Relaxed structures: YScGa2N4

Hydrostatic pressure was applied to YScGa2N4. The atoms and the lattice relaxed at each pressure.

YScGa2N4 (Cm), at 3 GPa, relaxed in PBE:
{"group": "Cm", "cell": {"a": 10.471, "b": 3.135, "c": 5.685, "beta": 95.8}, "sites": [["Ga", "2a", 0.0136, 0.5, 0.5263], ["Ga", "2a", 0.2565, 0, 0.7847], ["N", "2a", 0.1011, 0, 0.3622], ["N", "2a", 0.1285, 0.5, 0.847], ["N", "2a", 0.3702, 0, 0.0869], ["N", "2a", 0.3803, 0.5, 0.6288], ["Sc", "2a", 0.4974, 0.5, 0.9862], ["Y", "2a", 0.2526, 0.5, 0.2779]]}

YScGa2N4 (Cm), at 6 GPa, relaxed in PBE:
{"group": "Cm", "cell": {"a": 10.427, "b": 3.127, "c": 5.621, "beta": 96.35}, "sites": [["Ga", "2a", 0.0123, 0.5, 0.5242], ["Ga", "2a", 0.2555, 0, 0.7806], ["N", "2a", 0.1026, 0, 0.367], ["N", "2a", 0.1286, 0.5, 0.8493], ["N", "2a", 0.3714, 0, 0.0889], ["N", "2a", 0.3802, 0.5, 0.6291], ["Sc", "2a", 0.4975, 0.5, 0.986], ["Y", "2a", 0.252, 0.5, 0.2748]]}

YScGa2N4 (Cm), at 9 GPa, relaxed in PBE:
{"group": "Cm", "cell": {"a": 10.387, "b": 3.12, "c": 5.56, "beta": 96.94}, "sites": [["Ga", "2a", 0.0108, 0.5, 0.5216], ["Ga", "2a", 0.2542, 0, 0.776], ["N", "2a", 0.1046, 0, 0.3724], ["N", "2a", 0.1285, 0.5, 0.8515], ["N", "2a", 0.3727, 0, 0.0914], ["N", "2a", 0.3801, 0.5, 0.6296], ["Sc", "2a", 0.4977, 0.5, 0.9857], ["Y", "2a", 0.2515, 0.5, 0.2717]]}
